Ti2RhPdGa2 (P-6m2)

This crystal was modelled from Ti2PtPdGa2 (P-6m2) by replacing Pt by Rh.

Structure relaxed by r2SCAN in our DFT code. Relaxed separately: PBEsol (our DFT code).

Computing times, on virtual CPUs of a shared AMD EPYC server
Method | k-points | One run
r2SCAN (our DFT code) | 9×9×7 | 41 s on 1 CPU
PBEsol (our DFT code) | 9×9×7 | 29 s on 1 CPU
SCAN (VASP) | 9×9×7 | not given
TM (VASP) | 9×9×7 | not given
HSE06 (our DFT code) | 7×7×6 | 43 s on 4 CPUs
PBEsol+DMFT (w2dynamics) | 14×14×10 | not given
One run is the wall time to compute the 6-atom cell from scratch, at fixed geometry with those k-points, plus any analysis of its bands, orbitals and charges, which differs between methods. DMFT's k-points and times are for primitive cells, which can have fewer atoms, and one run covers its bands and all the iterations of its loop.

The plasma energy is the unscreened one, from the bands' slopes on the Fermi surface, which was sampled on a fine grid of its own, and not on the k-mesh. It is not the plasmon's energy, which is shifted by transitions between bands. Among metals that have been measured, Drude fits to optical data mostly come within 10% of such values for simple and noble metals. They are up to about 40% lower for transition metals and their compounds, and lower still for strongly correlated ones. The mean over directions is a root mean square. The resistivity is only the part that phonons cause in a perfect, ordered crystal, by the Boltzmann equation with harmonic phonons and no thermal expansion. In tests, half of 74 compounds measured 1.1 to 2 times r2SCAN's value, or 1.2 to 2.1 times PBEsol's, in part from their defects. A quarter measured more, carbides often several times as much, and a few about a third less than was computed. The mean over directions is the inverse of the mean conductivity, and is near a polycrystal's value.

The crystal is hexagonal (P-6m2). Its primitive cell in extended XYZ format, in Å:
6
Lattice="4.4082 0 0 -2.2041 3.8176 0 0 0 5.2512" pbc="T T T"
Ti 0 0 1.36
Ti 0 0 3.891
Ga 0 2.545 2.626
Ga 2.204 1.273 0
Pd 0 2.545 0
Rh 2.204 1.273 2.626

At 0 K, r2SCAN finds no imaginary vibration in a supercell of 192 atoms.

Property | Method and value
Formation energy (eV/atom) | r2SCAN gives −0.744, PBEsol gives −0.744
Volume per atom (Å³) | r2SCAN gives 14.73, PBEsol gives 14.45
Resistivity from phonons at 300 K (mean over directions), in μΩ cm | r2SCAN gives 29.8, PBEsol gives 24.5
Drude plasma energy (mean over directions), in eV | r2SCAN gives 4.30, PBEsol gives 4.27

It has no band gap in r2SCAN. It has none in HSE06 either. Dynamical mean-field theory (PBEsol+DMFT in w2dynamics; U = 5.1 eV and J = 0.7 eV on Pd d; U = 4.5 eV and J = 0.67 eV on Rh d; U = 3.7 eV and J = 0.57 eV on Ti d) describes the paramagnet at 600 K. Such results depend on U and J. The paramagnet is a Fermi liquid. It has a mass enhancement of 1.2 and no large unscreened d moment.